Pd3Ir2PtGe3 (Pm)

This crystal was modelled from PdPtGe (Pm; itself made from Pt2Ge by substitution) by replacing 66.7% of the Pt by Ir in an ordered pattern.

How was it computed?
The geometry is from PBEsol (VASP, 500 eV cutoff) under symmetry constraints. Values from the machine-learned potential PET-OMat-S follow a separate relaxation.

Computing times, on virtual CPUs of a shared server
Method | k-points | Work | Runs | Total CPU time
PBEsol (VASP) | 5×8×5 | 4 cells of 9 atoms, relaxed | 33 | 99 min
PET-OMat-S | n/a | 4 cells of 9 atoms, relaxed, some with phonons and elastic constants | 334 | 3.4 min
This crystal was computed as one of a series. A total includes any relaxation, mostly from another method's geometry, and further runs for band edges, spin states, other properties or references, whose cells and meshes can differ.

The density of states is a broadened average over interpolated bands, and can be 20% or more from the value at the Fermi level itself.

Where are the atoms?
The crystal is monoclinic (Pm). Its primitive cell in JSON:
{"lattice_angstrom": [[6.5041, 0.0, -0.0143], [0.0, 3.7021, 0.0], [-3.2641, 0.0, 5.5688]], "species": ["Ge", "Ge", "Ge", "Pd", "Pd", "Pd", "Pt", "Ir", "Ir"], "fractional": [[0.6654, 0.0, 0.336], [0.3271, 0.0, 0.6635], [0.0092, 0.5, 0.003], [0.4012, 0.5, 0.9943], [0.9918, 0.5, 0.3923], [0.7359, 0.0, 0.0005], [0.6034, 0.5, 0.6064], [0.265, 0.0, 0.2625], [0.0011, 0.0, 0.7414]]}

What does the calculation predict?
Formation energy (eV/atom): PBEsol gives −0.345, PET-OMat-S gives −0.343
Volume per atom (Å³): PBEsol gives 14.88, PET-OMat-S gives 15.48
Bulk modulus (GPa): PET-OMat-S gives 177
Density of states within 0.4 eV of E_F (states/eV per atom): PBEsol gives 0.52

It has no band gap in PBEsol, and the states at the Fermi level are mainly Ir d and Pd d.

What is known of its stability?
At 0 K, PET-OMat-S finds no imaginary vibration in a supercell of 72 atoms. Its PBEsol energy of mixing from PdPtGe and PdIrGe in the Pm structure is −13 meV/atom.